Triclinic WReS4 from first principles

The starting structure is that of ReSe2 (P-1), with half of the Re replaced by W and Se replaced by S in one ordered arrangement.

r2SCAN+D3(BJ): meta-GGA DFT (our DFT code), gave the structure
HSE06+D3(BJ): hybrid DFT (our DFT code), at the r2SCAN+D3(BJ) geometry
rVV10: plane-wave DFT (our DFT code), relaxed for itself

Computing times, on virtual CPUs of a shared AMD EPYC server
Method | k-points | One run
r2SCAN+D3(BJ) (our DFT code) | 6×5×5 | 1.8 min on 1 CPU
r2SCAN+D3(BJ) (VASP) | 6×5×5 | not given
rVV10 (our DFT code) | 6×5×5 | 68 s on 1 CPU
r2SCAN (our DFT code) | 6×5×5 | 63 s on 1 CPU
TM (VASP) | 6×5×5 | not given
HSE06+D3(BJ) (our DFT code) | 6×5×5 | 58 s on 6 CPUs
One run is the wall time to compute the 12-atom cell from scratch, at fixed geometry with those k-points, plus any analysis of its bands, orbitals and charges, which differs between methods.

Spin-orbit coupling is left out of the properties listed below, though the crystal holds Re and W. The formation energy's elemental references include the S8 molecule. The density of states is a broadened average over interpolated bands, and can be 20% or more from the value at the Fermi level itself.

The crystal is triclinic (P-1). Its primitive cell in POSCAR format:
WReS4
1.0
6.4334 -0.0744 0.0257
-3.2312 5.6544 0.005
-1.6606 -1.1264 6.1544
S W Re
8 2 2
Direct
0.2409 0.3616 0.214
0.7591 0.6384 0.786
0.7381 0.351 0.2337
0.2619 0.649 0.7663
0.2301 0.1188 0.717
0.7699 0.8812 0.283
0.75 0.1338 0.7042
0.25 0.8662 0.2958
0.5092 0.2962 0.4916
0.4908 0.7038 0.5084
0.0463 0.3081 0.4902
0.9537 0.6919 0.5098

Property | r2SCAN+D3(BJ) | HSE06+D3(BJ) | rVV10
Band gap (eV) | 0.07 | 0.44 | 0.00
Formation energy (eV/atom) | −0.761 | n/a | −0.678
Volume per atom (Å³) | 18.56 | n/a | 19.17
Bulk modulus (GPa) | n/a | n/a | 55
Density of states within 0.4 eV of E_F (states/eV per atom) | n/a | n/a | 0.32

At 0 K, rVV10 finds no imaginary vibration at the zone centre.